Relaxed structures: K2RuCl4Br2

Films of K2RuCl4Br2 were cut with (100) or (101) faces. Each has the bulk's composition, and bare surfaces. Indices refer to the conventional cell of the ordered crystal (I4/mmm). On the cubic axes of the simpler crystal in which Cl and Br aren't told apart, (100) is of the type {110} and (101) is of the type {111}. The in-plane lattice was held at the bulk's, and all atoms relaxed.

K2RuCl4Br2 (I4/mmm), spin-polarized, relaxed in PBEsol:
{"group": "I4/mmm", "cell": {"a": 6.946, "c": 9.866}, "sites": [["Br", "4e", 0, 0, 0.25], ["Cl", "8h", 0.2358, 0.2358, 0], ["K", "4d", 0, 0.5, 0.25], ["Ru", "2a", 0, 0, 0]]}

K2RuCl4Br2 (I4/mmm), spin-polarized, relaxed in r2SCAN+D3(BJ)-ATM:
{"group": "I4/mmm", "cell": {"a": 6.931, "c": 10.032}, "sites": [["Br", "4e", 0, 0, 0.2482], ["Cl", "8h", 0.2375, 0.2375, 0], ["K", "4d", 0, 0.5, 0.25], ["Ru", "2a", 0, 0, 0]]}

The (100) surface of K2RuCl4Br2 (I4/mmm), 10.4 Å film, spin-polarized, relaxed in r2SCAN:
27
Lattice="7.0005 0 0 0 10.1173 0 0 0 23.2216" pbc="T T F"
Cl 1.806 5.059 6.469
Cl 5.194 5.059 6.469
Ru 3.5 5.059 8.042
Br 3.5 2.555 8.061
Br 3.5 7.562 8.061
K 0 2.863 8.263
K 0 7.254 8.263
Cl 1.88 5.059 9.764
Cl 5.121 5.059 9.764
Cl 1.638 0 9.951
Cl 5.363 0 9.951
Ru 0 0 11.611
Br 0 2.503 11.611
K 3.5 2.546 11.611
Br 0 7.614 11.611
K 3.5 7.571 11.611
Cl 1.638 0 13.271
Cl 5.363 0 13.271
Cl 1.88 5.059 13.457
Cl 5.121 5.059 13.457
K 0 2.863 14.958
K 0 7.254 14.958
Br 3.5 2.555 15.16
Ru 3.5 5.059 15.18
Br 3.5 7.562 15.16
Cl 1.806 5.059 16.753
Cl 5.194 5.059 16.753

The (100) surface of K2RuCl4Br2 (I4/mmm), 10.4 Å film, spin-polarized, relaxed in PBEsol:
27
Lattice="6.9458 0 0 0 9.8656 0 0 0 23.2216" pbc="T T F"
Cl 1.782 4.933 6.553
Cl 5.163 4.933 6.553
Br 3.473 2.463 8.106
Ru 3.473 4.933 8.118
Br 3.473 7.403 8.106
K 0 2.78 8.303
K 0 7.086 8.303
Cl 1.864 4.933 9.811
Cl 5.081 4.933 9.811
Cl 1.631 0 9.962
Cl 5.315 0 9.962
Ru 0 0 11.611
K 3.473 2.425 11.611
Br 0 2.47 11.611
Br 0 7.395 11.611
K 3.473 7.44 11.611
Cl 1.631 0 13.26
Cl 5.315 0 13.26
Cl 1.864 4.933 13.41
Cl 5.081 4.933 13.41
K 0 2.78 14.918
K 0 7.086 14.918
Br 3.473 2.463 15.115
Ru 3.473 4.933 15.104
Br 3.473 7.403 15.115
Cl 1.782 4.933 16.668
Cl 5.163 4.933 16.668

The (100) surface of K2RuCl4Br2 (I4/mmm), 10.4 Å film, spin-polarized, relaxed in r2SCAN+D3(BJ)-ATM:
27
Lattice="6.9314 0 0 0 10.0312 0 0 0 23.2216" pbc="T T F"
Cl 1.774 5.016 6.492
Cl 5.157 5.016 6.492
Br 3.466 2.514 8.079
Ru 3.466 5.016 8.065
Br 3.466 7.517 8.079
K 0 2.816 8.285
K 0 7.215 8.285
Cl 1.852 5.016 9.79
Cl 5.079 5.016 9.79
Cl 1.645 0 9.962
Cl 5.286 0 9.962
Ru 0 0 11.611
Br 0 2.497 11.611
K 3.466 2.522 11.611
Br 0 7.534 11.611
K 3.466 7.509 11.611
Cl 1.645 0 13.26
Cl 5.286 0 13.26
Cl 1.852 5.016 13.432
Cl 5.079 5.016 13.432
K 0 2.816 14.936
K 0 7.215 14.936
Br 3.466 2.514 15.142
Br 3.466 7.517 15.142
Ru 3.466 5.016 15.157
Cl 1.774 5.016 16.729
Cl 5.157 5.016 16.729

The (101) surface of K2RuCl4Br2 (I4/mmm), 11.4 Å film, spin-polarized, relaxed in r2SCAN:
18
Lattice="7.0774 0.0355 0 -3.4926 6.067 0 0 0 21.5193" pbc="T T F"
Br -1.631 3.1 6.194
Cl 1.772 3.141 6.596
Cl 0.113 6.023 6.596
K 3.516 6.063 6.724
Ru 0.008 4.043 7.819
Cl -0.109 2.092 9.112
Cl -1.738 4.923 9.112
K 3.613 2.08 9.209
Br 1.655 4.992 9.465
Br 1.992 1.146 12.054
K 0.034 4.058 12.31
Cl 5.385 1.215 12.407
Cl 3.755 4.046 12.407
Ru 3.638 2.095 13.7
K 0.13 0.075 14.795
Cl 3.533 0.115 14.923
Cl 1.874 2.998 14.923
Br 5.278 3.038 15.325

The (101) surface of K2RuCl4Br2 (I4/mmm), 11.4 Å film, spin-polarized, relaxed in PBEsol:
18
Lattice="6.9609 0 0 -3.4653 6.0196 0 0 0 21.5193" pbc="T T F"
Br -1.574 3.101 6.287
Cl 1.797 3.131 6.667
Cl 0.145 6.001 6.667
K 0.017 0.01 6.788
Ru 0.05 4.036 7.891
Cl -0.061 2.096 9.167
K 3.578 2.06 9.239
Cl -1.684 4.914 9.167
Br 1.676 4.972 9.501
Br 1.88 1.082 12.019
K -0.022 3.994 12.281
Cl 5.24 1.14 12.352
Cl 3.617 3.959 12.352
Ru 3.506 2.018 13.628
K 0.043 0.025 14.731
Cl 3.411 0.053 14.853
Cl 1.759 2.923 14.853
Br 5.13 2.953 15.232

The (101) surface of K2RuCl4Br2 (I4/mmm), 11.4 Å film, spin-polarized, relaxed in r2SCAN+D3(BJ)-ATM:
18
Lattice="7.0124 0.038 0 -3.4581 6.0071 0 0 0 21.5193" pbc="T T F"
Br -1.641 3.054 6.241
Cl 1.757 3.092 6.615
Cl 0.098 5.974 6.615
K 3.51 6.019 6.744
Ru 0.008 4.004 7.849
Cl -0.096 2.064 9.155
K 3.579 2.06 9.244
Cl -1.722 4.888 9.155
Br 1.666 4.958 9.47
Br 1.95 1.122 12.049
K 0.036 4.02 12.276
Cl 5.337 1.192 12.365
Cl 3.711 4.017 12.365
Ru 3.607 2.077 13.67
K 0.106 0.061 14.775
Cl 3.517 0.107 14.904
Cl 1.859 2.988 14.904
Br 5.256 3.026 15.279
